Relaxed structures: Be2Zn3S3Se2

Biaxial strain was applied to Be2Zn3S3Se2 in the (0001) plane. Positive strain is tensile. Indices refer to the conventional cell of the ordered crystal (R3m). The atoms and the rest of the lattice relaxed, so that the only stress is the imposed one.

Be2Zn3S3Se2 (R3m), -0.75% biaxial strain in the (0001) plane, relaxed in PBEsol (VASP):
{"group": "R3m", "cell": {"a": 3.692, "c": 46.192}, "sites": [["Be", "3a", 0, 0, 0.2669], ["Be", "3a", 0, 0, 0.5364], ["S", "3a", 0, 0, 0.0834], ["S", "3a", 0, 0, 0.6817], ["S", "3a", 0, 0, 0.9465], ["Se", "3a", 0, 0, 0.2187], ["Se", "3a", 0, 0, 0.4884], ["Zn", "3a", 0, 0, 0.1329], ["Zn", "3a", 0, 0, 0.7318], ["Zn", "3a", 0, 0, 0.9967]]}

Be2Zn3S3Se2 (R3m), -1.5% biaxial strain in the (0001) plane, relaxed in PBEsol (VASP):
{"group": "R3m", "cell": {"a": 3.664, "c": 46.382}, "sites": [["Be", "3a", 0, 0, 0.2668], ["Be", "3a", 0, 0, 0.5364], ["S", "3a", 0, 0, 0.0835], ["S", "3a", 0, 0, 0.6818], ["S", "3a", 0, 0, 0.9466], ["Se", "3a", 0, 0, 0.2188], ["Se", "3a", 0, 0, 0.4886], ["Zn", "3a", 0, 0, 0.1328], ["Zn", "3a", 0, 0, 0.7316], ["Zn", "3a", 0, 0, 0.9965]]}

Be2Zn3S3Se2 (R3m), -2.25% biaxial strain in the (0001) plane, relaxed in PBEsol (VASP):
{"group": "R3m", "cell": {"a": 3.636, "c": 46.574}, "sites": [["Be", "3a", 0, 0, 0.4637], ["Be", "3a", 0, 0, 0.7333], ["S", "3a", 0, 0, 0.0534], ["S", "3a", 0, 0, 0.318], ["S", "3a", 0, 0, 0.9163], ["Se", "3a", 0, 0, 0.5111], ["Se", "3a", 0, 0, 0.7811], ["Zn", "3a", 0, 0, 0.0038], ["Zn", "3a", 0, 0, 0.2686], ["Zn", "3a", 0, 0, 0.8673]]}

Be2Zn3S3Se2 (R3m), -2.25% biaxial strain in the (0001) plane, other dimensions held, relaxed in PBEsol (VASP):
{"group": "R3m", "cell": {"a": 3.636, "c": 46.009}, "sites": [["Be", "3a", 0, 0, 0.4635], ["Be", "3a", 0, 0, 0.7332], ["S", "3a", 0, 0, 0.0535], ["S", "3a", 0, 0, 0.3182], ["S", "3a", 0, 0, 0.9165], ["Se", "3a", 0, 0, 0.5112], ["Se", "3a", 0, 0, 0.7812], ["Zn", "3a", 0, 0, 0.0037], ["Zn", "3a", 0, 0, 0.2685], ["Zn", "3a", 0, 0, 0.8673]]}
